Relaxed structures: Ta4Nb2C3

One point defect at a time was put into Ta4Nb2C3: Nb vacancy; Ta-on-Nb antisite; N interstitial. The perfect cell has 27 atoms. Its lattice was held, and the atoms relaxed.

Ta4Nb2C3 (P31m), relaxed in PBEsol:
{"group": "P31m", "cell": {"a": 5.37, "c": 4.931}, "sites": [["C", "3c", 0, 0.3318, 0.0009], ["Nb", "2b", "1/3", "2/3", 0.7476], ["Ta", "1a", 0, 0, 0.7463], ["Ta", "3c", 0, 0.6663, 0.252]]}

A neutral Nb vacancy in Ta4Nb2C3 (P31m), 27-atom cell, relaxed in r2SCAN:
{"group": "R3", "cell": {"a": 9.355, "c": 14.863}, "sites": [["C", "9b", 0.2169, 0.4358, 0.3372], ["C", "9b", 0.2202, 0.4424, 0.6669], ["C", "9b", 0.2206, 0.4424, 0.9986], ["Nb", "3a", 0, 0, 0.2464], ["Nb", "3a", 0, 0, 0.9179], ["Nb", "9b", 0.0062, 0.6682, 0.2491], ["Ta", "9b", 0.0053, 0.3369, 0.2492], ["Ta", "9b", 0.1082, 0.2166, 0.4182], ["Ta", "9b", 0.1088, 0.8911, 0.7481], ["Ta", "9b", 0.1092, 0.5548, 0.7504]]}

A neutral Nb vacancy in Ta4Nb2C3 (P31m), 27-atom cell, relaxed in PBEsol:
{"group": "R3", "cell": {"a": 9.3, "c": 14.792}, "sites": [["C", "9b", 0.2177, 0.437, 0.0033], ["C", "9b", 0.2203, 0.4424, 0.3335], ["C", "9b", 0.2208, 0.4425, 0.6652], ["Nb", "3a", 0, 0, 0.585], ["Nb", "3a", 0, 0, 0.9135], ["Nb", "9b", 0.006, 0.6681, 0.9161], ["Ta", "9b", 0.0051, 0.3368, 0.9159], ["Ta", "9b", 0.1083, 0.2167, 0.0847], ["Ta", "9b", 0.1089, 0.8911, 0.4151], ["Ta", "9b", 0.1095, 0.555, 0.4169]]}

A neutral Ta-on-Nb antisite in Ta4Nb2C3 (P31m), 27-atom cell, relaxed in r2SCAN:
{"group": "R3", "cell": {"a": 9.355, "c": 14.863}, "sites": [["C", "9b", 0.221, 0.4439, 0.6672], ["C", "9b", 0.221, 0.444, 0.0005], ["C", "9b", 0.2215, 0.4449, 0.3335], ["Nb", "3a", 0, 0, 0.249], ["Nb", "3a", 0, 0, 0.9156], ["Nb", "9b", 0, 0.6666, 0.249], ["Ta", "3a", 0, 0, 0.5821], ["Ta", "9b", 0.0001, 0.3335, 0.2488], ["Ta", "9b", 0.1109, 0.8888, 0.0839], ["Ta", "9b", 0.1109, 0.8887, 0.4174], ["Ta", "9b", 0.111, 0.8887, 0.7508]]}

A neutral Ta-on-Nb antisite in Ta4Nb2C3 (P31m), 27-atom cell, relaxed in PBEsol:
{"group": "R3", "cell": {"a": 9.3, "c": 14.792}, "sites": [["C", "9b", 0.2212, 0.444, 0.3337], ["C", "9b", 0.2212, 0.4441, 0.667], ["C", "9b", 0.2216, 0.4448, 0], ["Nb", "3a", 0, 0, 0.5825], ["Nb", "3a", 0, 0, 0.9159], ["Nb", "9b", 0, 0.6666, 0.9159], ["Ta", "3a", 0, 0, 0.2488], ["Ta", "9b", 0, 0.3335, 0.9155], ["Ta", "9b", 0.1108, 0.8888, 0.7506], ["Ta", "9b", 0.1109, 0.8887, 0.4175], ["Ta", "9b", 0.1109, 0.8887, 0.0841]]}

A neutral N interstitial in Ta4Nb2C3 (P31m), 27-atom cell, relaxed in r2SCAN:
28
Lattice="2.7004 4.6773 -4.9544 2.7004 -4.6773 -4.9544 -5.4009 0 -4.9544" pbc="T T T"
Ta -0.045 0 -13.645
Ta 1.776 0 -11.193
Ta -0.921 -1.527 -11.114
Ta -0.921 1.527 -11.114
C 3.61 0 -10.07
C -1.808 -3.127 -9.916
C 0.897 -1.55 -9.914
C 0.897 1.55 -9.914
C -1.808 3.127 -9.916
C -1.791 0 -9.761
Nb 0 -3.121 -8.675
Nb 2.72 -1.52 -8.692
Nb 2.72 1.52 -8.692
Nb 0 3.121 -8.675
Nb -2.715 -1.582 -8.619
Ta 0.023 0 -8.617
Nb -2.715 1.582 -8.619
N 3.61 0 -7.428
Ta 1.812 -3.095 -6.238
Ta -0.902 -1.558 -6.186
Ta -3.595 0 -6.185
Ta 1.845 0 -6.166
Ta -0.902 1.558 -6.186
Ta 1.812 3.095 -6.238
C 0.895 -1.552 -4.962
C -1.79 0 -4.962
C 0.895 1.552 -4.962
Ta -0.001 0 -3.718

A neutral N interstitial in Ta4Nb2C3 (P31m), 27-atom cell, relaxed in PBEsol:
28
Lattice="2.6848 4.6501 -4.9307 2.6848 -4.6501 -4.9307 -5.3695 0 -4.9307" pbc="T T T"
Ta -0.045 0 -13.586
Ta -0.916 -1.518 -11.057
Ta 1.765 0 -11.14
Ta -0.916 1.518 -11.057
C 3.588 0 -10.02
C -1.798 -3.106 -9.867
C 0.892 -1.54 -9.864
C 0.892 1.54 -9.864
C -1.798 3.106 -9.867
C -1.782 0 -9.712
Nb 2.706 -1.509 -8.658
Nb 2.706 1.509 -8.658
Nb 0 -3.103 -8.637
Nb -2.699 -1.574 -8.58
Ta 0.024 0 -8.575
Nb -2.699 1.574 -8.58
Nb 0 3.103 -8.637
N 3.587 0 -7.393
Ta 1.802 -3.077 -6.21
Ta -0.897 -1.549 -6.156
Ta -3.574 0 -6.156
Ta -0.897 1.549 -6.156
Ta 1.802 3.077 -6.21
Ta 1.835 0 -6.13
C 0.892 -1.546 -4.935
C -1.781 0 -4.936
C 0.892 1.546 -4.935
Ta -0.002 0 -3.7
